Relaxed structures: Ta2NbN3

In Ta2NbN3, every N atom was replaced by C or P. Each began in the structure of Ta2NbN3, and the atoms and the lattice relaxed within its symmetry.

Ta2NbC3 (P-62c), held on the lattice of Ta2NbN3, relaxed in PBEsol:
{"group": "P-62c", "cell": {"a": 5.184, "c": 5.792}, "sites": [["C", "6g", 0, 0.4053, 0], ["Nb", "2d", "1/3", "2/3", 0.75], ["Ta", "2a", 0, 0, 0], ["Ta", "2c", "1/3", "2/3", 0.25]]}
